Relaxed structures: TaRhCo

Biaxial strain was applied to TaRhCo in the (0001) plane. Positive strain is tensile. The atoms and the rest of the lattice relaxed, so that the only stress is the imposed one.

TaRhCo (P63/mmc), relaxed in r2SCAN (our DFT code):
{"group": "P6_3/mmc", "cell": {"a": 4.23, "c": 5.286}, "sites": [["Co", "2d", "1/3", "2/3", 0.75], ["Rh", "2a", 0, 0, 0], ["Ta", "2c", "1/3", "2/3", 0.25]]}

TaRhCo (P63/mmc), relaxed in rSCAN (VASP):
{"group": "P6_3/mmc", "cell": {"a": 4.232, "c": 5.29}, "sites": [["Co", "2d", "1/3", "2/3", 0.75], ["Rh", "2a", 0, 0, 0], ["Ta", "2c", "1/3", "2/3", 0.25]]}

TaRhCo (P63/mmc), -1.5% biaxial strain in the (0001) plane, relaxed in r2SCAN (our DFT code):
{"group": "P6_3/mmc", "cell": {"a": 4.166, "c": 5.341}, "sites": [["Co", "2d", "1/3", "2/3", 0.75], ["Rh", "2a", 0, 0, 0], ["Ta", "2c", "1/3", "2/3", 0.25]]}

TaRhCo (P63/mmc), -1.5% biaxial strain in the (0001) plane, relaxed in PBEsol (our DFT code):
{"group": "P6_3/mmc", "cell": {"a": 4.154, "c": 5.313}, "sites": [["Co", "2d", "1/3", "2/3", 0.75], ["Rh", "2a", 0, 0, 0], ["Ta", "2c", "1/3", "2/3", 0.25]]}

TaRhCo (P63/mmc), -1.5% biaxial strain in the (0001) plane, relaxed in rSCAN (VASP):
{"group": "P6_3/mmc", "cell": {"a": 4.168, "c": 5.346}, "sites": [["Co", "2d", "1/3", "2/3", 0.75], ["Rh", "2a", 0, 0, 0], ["Ta", "2c", "1/3", "2/3", 0.25]]}

TaRhCo (P63/mmc), -1.5% biaxial strain in the (0001) plane, relaxed in HSE06 (our DFT code):
{"group": "P6_3/mmc", "cell": {"a": 4.14, "c": 5.35}, "sites": [["Co", "2d", "1/3", "2/3", 0.75], ["Rh", "2a", 0, 0, 0], ["Ta", "2c", "1/3", "2/3", 0.25]]}

TaRhCo (P63/mmc), +1.5% biaxial strain in the (0001) plane, relaxed in r2SCAN (our DFT code):
{"group": "P6_3/mmc", "cell": {"a": 4.293, "c": 5.236}, "sites": [["Co", "2d", "1/3", "2/3", 0.75], ["Rh", "2a", 0, 0, 0], ["Ta", "2c", "1/3", "2/3", 0.25]]}

TaRhCo (P63/mmc), +1.5% biaxial strain in the (0001) plane, relaxed in PBEsol (our DFT code):
{"group": "P6_3/mmc", "cell": {"a": 4.28, "c": 5.21}, "sites": [["Co", "2d", "1/3", "2/3", 0.75], ["Rh", "2a", 0, 0, 0], ["Ta", "2c", "1/3", "2/3", 0.25]]}

TaRhCo (P63/mmc), +1.5% biaxial strain in the (0001) plane, relaxed in rSCAN (VASP):
{"group": "P6_3/mmc", "cell": {"a": 4.295, "c": 5.238}, "sites": [["Co", "2d", "1/3", "2/3", 0.75], ["Rh", "2a", 0, 0, 0], ["Ta", "2c", "1/3", "2/3", 0.25]]}

TaRhCo (P63/mmc), +1.5% biaxial strain in the (0001) plane, relaxed in HSE06 (our DFT code):
{"group": "P6_3/mmc", "cell": {"a": 4.266, "c": 5.241}, "sites": [["Co", "2d", "1/3", "2/3", 0.75], ["Rh", "2a", 0, 0, 0], ["Ta", "2c", "1/3", "2/3", 0.25]]}

TaRhCo (P63/mmc), +3% biaxial strain in the (0001) plane, relaxed in r2SCAN (our DFT code):
{"group": "P6_3/mmc", "cell": {"a": 4.357, "c": 5.191}, "sites": [["Co", "2d", "1/3", "2/3", 0.75], ["Rh", "2a", 0, 0, 0], ["Ta", "2c", "1/3", "2/3", 0.25]]}

TaRhCo (P63/mmc), +3% biaxial strain in the (0001) plane, relaxed in PBEsol (our DFT code):
{"group": "P6_3/mmc", "cell": {"a": 4.343, "c": 5.167}, "sites": [["Co", "2d", "1/3", "2/3", 0.75], ["Rh", "2a", 0, 0, 0], ["Ta", "2c", "1/3", "2/3", 0.25]]}

TaRhCo (P63/mmc), +3% biaxial strain in the (0001) plane, relaxed in rSCAN (VASP):
{"group": "P6_3/mmc", "cell": {"a": 4.358, "c": 5.192}, "sites": [["Co", "2d", "1/3", "2/3", 0.75], ["Rh", "2a", 0, 0, 0], ["Ta", "2c", "1/3", "2/3", 0.25]]}

TaRhCo (P63/mmc), +3% biaxial strain in the (0001) plane, relaxed in HSE06 (our DFT code):
{"group": "P6_3/mmc", "cell": {"a": 4.329, "c": 5.192}, "sites": [["Co", "2d", "1/3", "2/3", 0.75], ["Rh", "2a", 0, 0, 0], ["Ta", "2c", "1/3", "2/3", 0.25]]}

TaRhCo (P63/mmc), +3% biaxial strain in the (0001) plane, other dimensions held, relaxed in r2SCAN (our DFT code):
{"group": "P6_3/mmc", "cell": {"a": 4.357, "c": 5.286}, "sites": [["Co", "2d", "1/3", "2/3", 0.75], ["Rh", "2a", 0, 0, 0], ["Ta", "2c", "1/3", "2/3", 0.25]]}

TaRhCo (P63/mmc), +3% biaxial strain in the (0001) plane, other dimensions held, relaxed in PBEsol (our DFT code):
{"group": "P6_3/mmc", "cell": {"a": 4.343, "c": 5.258}, "sites": [["Co", "2d", "1/3", "2/3", 0.75], ["Rh", "2a", 0, 0, 0], ["Ta", "2c", "1/3", "2/3", 0.25]]}

TaRhCo (P63/mmc), +3% biaxial strain in the (0001) plane, other dimensions held, relaxed in rSCAN (VASP):
{"group": "P6_3/mmc", "cell": {"a": 4.358, "c": 5.29}, "sites": [["Co", "2d", "1/3", "2/3", 0.75], ["Rh", "2a", 0, 0, 0], ["Ta", "2c", "1/3", "2/3", 0.25]]}

TaRhCo (P63/mmc), +3% biaxial strain in the (0001) plane, other dimensions held, relaxed in HSE06 (our DFT code):
{"group": "P6_3/mmc", "cell": {"a": 4.329, "c": 5.292}, "sites": [["Co", "2d", "1/3", "2/3", 0.75], ["Rh", "2a", 0, 0, 0], ["Ta", "2c", "1/3", "2/3", 0.25]]}
